Relaxed structures: SnSi2CGe2

Biaxial strain was applied to SnSi2CGe2 in the (001) plane. Positive strain is tensile. Indices refer to the conventional cell of the ordered crystal (I-4m2). The atoms and the rest of the lattice relaxed, so that the only stress is the imposed one.

SnSi2CGe2 (I-4m2), relaxed in PBEsol (GPAW):
{"group": "I-4m2", "cell": {"a": 3.682, "c": 16.737}, "sites": [["C", "2c", 0, 0.5, 0.25], ["Ge", "4f", 0, 0.5, 0.6068], ["Si", "4e", 0, 0, 0.1944], ["Sn", "2b", 0, 0, 0.5]]}

SnSi2CGe2 (I-4m2), -1.6% biaxial strain in the (001) plane, relaxed in PBEsol (GPAW):
{"group": "I-4m2", "cell": {"a": 3.622, "c": 17.027}, "sites": [["C", "2c", 0, 0.5, 0.25], ["Ge", "4f", 0, 0.5, 0.6068], ["Si", "4e", 0, 0, 0.1946], ["Sn", "2b", 0, 0, 0.5]]}

SnSi2CGe2 (I-4m2), -1.6% biaxial strain in the (001) plane, relaxed in r2SCAN (our DFT code):
{"group": "I-4m2", "cell": {"a": 3.667, "c": 16.717}, "sites": [["C", "2c", 0, 0.5, 0.25], ["Ge", "4f", 0, 0.5, 0.6058], ["Si", "4e", 0, 0, 0.192], ["Sn", "2b", 0, 0, 0.5]]}

SnSi2CGe2 (I-4m2), -0.8% biaxial strain in the (001) plane, relaxed in PBEsol (GPAW):
{"group": "I-4m2", "cell": {"a": 3.652, "c": 16.892}, "sites": [["C", "2c", 0, 0.5, 0.25], ["Ge", "4f", 0, 0.5, 0.6068], ["Si", "4e", 0, 0, 0.1945], ["Sn", "2b", 0, 0, 0.5]]}

SnSi2CGe2 (I-4m2), -0.8% biaxial strain in the (001) plane, relaxed in r2SCAN (our DFT code):
{"group": "I-4m2", "cell": {"a": 3.697, "c": 16.589}, "sites": [["C", "2c", 0, 0.5, 0.25], ["Ge", "4f", 0, 0.5, 0.6056], ["Si", "4e", 0, 0, 0.1915], ["Sn", "2b", 0, 0, 0.5]]}

SnSi2CGe2 (I-4m2), +0.8% biaxial strain in the (001) plane, relaxed in PBEsol (GPAW):
{"group": "I-4m2", "cell": {"a": 3.71, "c": 16.58}, "sites": [["C", "2c", 0, 0.5, 0.25], ["Ge", "4f", 0, 0.5, 0.6068], ["Si", "4e", 0, 0, 0.1942], ["Sn", "2b", 0, 0, 0.5]]}

SnSi2CGe2 (I-4m2), +0.8% biaxial strain in the (001) plane, relaxed in r2SCAN (our DFT code):
{"group": "I-4m2", "cell": {"a": 3.757, "c": 16.372}, "sites": [["C", "2c", 0, 0.5, 0.25], ["Ge", "4f", 0, 0.5, 0.6053], ["Si", "4e", 0, 0, 0.191], ["Sn", "2b", 0, 0, 0.5]]}

SnSi2CGe2 (I-4m2), +1.6% biaxial strain in the (001) plane, relaxed in PBEsol (GPAW):
{"group": "I-4m2", "cell": {"a": 3.74, "c": 16.437}, "sites": [["C", "2c", 0, 0.5, 0.25], ["Ge", "4f", 0, 0.5, 0.6067], ["Si", "4e", 0, 0, 0.194], ["Sn", "2b", 0, 0, 0.5]]}

SnSi2CGe2 (I-4m2), +1.6% biaxial strain in the (001) plane, relaxed in r2SCAN (our DFT code):
{"group": "I-4m2", "cell": {"a": 3.787, "c": 16.267}, "sites": [["C", "2c", 0, 0.5, 0.25], ["Ge", "4f", 0, 0.5, 0.6052], ["Si", "4e", 0, 0, 0.1909], ["Sn", "2b", 0, 0, 0.5]]}

SnSi2CGe2 (I-4m2), +1.6% biaxial strain in the (001) plane, other dimensions held, relaxed in PBEsol (GPAW):
{"group": "I-4m2", "cell": {"a": 3.74, "c": 16.74}, "sites": [["C", "2c", 0, 0.5, 0.25], ["Ge", "4f", 0, 0.5, 0.6067], ["Si", "4e", 0, 0, 0.1938], ["Sn", "2b", 0, 0, 0.5]]}

SnSi2CGe2 (I-4m2), +1.6% biaxial strain in the (001) plane, other dimensions held, relaxed in r2SCAN (our DFT code):
{"group": "I-4m2", "cell": {"a": 3.787, "c": 16.478}, "sites": [["C", "2c", 0, 0.5, 0.25], ["Ge", "4f", 0, 0.5, 0.6052], ["Si", "4e", 0, 0, 0.1907], ["Sn", "2b", 0, 0, 0.5]]}
